ZrSiSe4 (I41/amd)

This crystal was modelled from ZrSiO4 (I41/amd) by replacing O by Se.

HSE06: hybrid DFT (VASP), gave the structure
r2SCAN: meta-GGA DFT (VASP), relaxed for itself
SevenNet-0: machine-learned potential, relaxed for itself

Computing times, on virtual CPUs of a shared Intel Xeon server
Method | k-points | One run
HSE06 (VASP) | 2×2×2 | not given
r2SCAN (VASP) | 5×5×5 | not given
TASK (GPAW) | 5×5×5 | 16 min on 8 CPUs
TASK (GPAW, second run) | 5×5×5 | 13 min on 8 CPUs
B1WC (VASP) | 3×3×3 | not given
SevenNet-0 | n/a | under 1 s on 1 CPU
One run is the wall time to compute the 12-atom cell from scratch, at fixed geometry with those k-points, plus any analysis of its bands, orbitals and charges, which differs between methods. Semilocal runs correct the energies, forces and stresses of HSE06 (VASP) for a coarse k-mesh, and a single run's time leaves them out.

A machine-learned potential finds that this structure, once disturbed, distorts and gains at least 17 meV per atom. The HSE06 k-mesh is coarse, which can put its gap about 0.1 eV off.

The crystal is tetragonal (I41/amd). Its primitive cell in extended XYZ format, in Å:
12
Lattice="-4.3614 4.3614 3.8993 4.3614 -4.3614 3.8993 4.3614 4.3614 -3.8993" pbc="T T T"
Se 4.361 2.773 -1.606
Se 4.361 1.588 3.556
Se 5.95 0 0.343
Se 2.773 4.361 1.606
Se 0 1.588 2.293
Se 4.361 -1.588 3.556
Se 2.773 0 0.343
Se 1.588 0 5.506
Si 0 0 3.899
Si 4.361 0 1.95
Zr 0 4.361 1.95
Zr 0 0 0

Band gap (eV): HSE06 gives 1.59, r2SCAN gives 1.10
Formation energy (eV/atom): HSE06 gives −0.886, r2SCAN gives −0.893, SevenNet-0 gives −0.684
Volume per atom (Å³): HSE06 gives 24.72, r2SCAN gives 24.99, SevenNet-0 gives 25.68
Bulk modulus (GPa): HSE06 gives 72, r2SCAN gives 71

In HSE06 the gap is indirect; the conduction edge is mainly Si s and Se p. Local-orbital WC in the program GPAW disagrees on the band gap, giving 0.66 eV. PBEsol in the program VASP disagrees on the band gap, giving 0.69 eV.

At 0 K, PBEsol in the program VASP finds it unstable, with imaginary vibration at the zone centre (down to 43i cm⁻¹).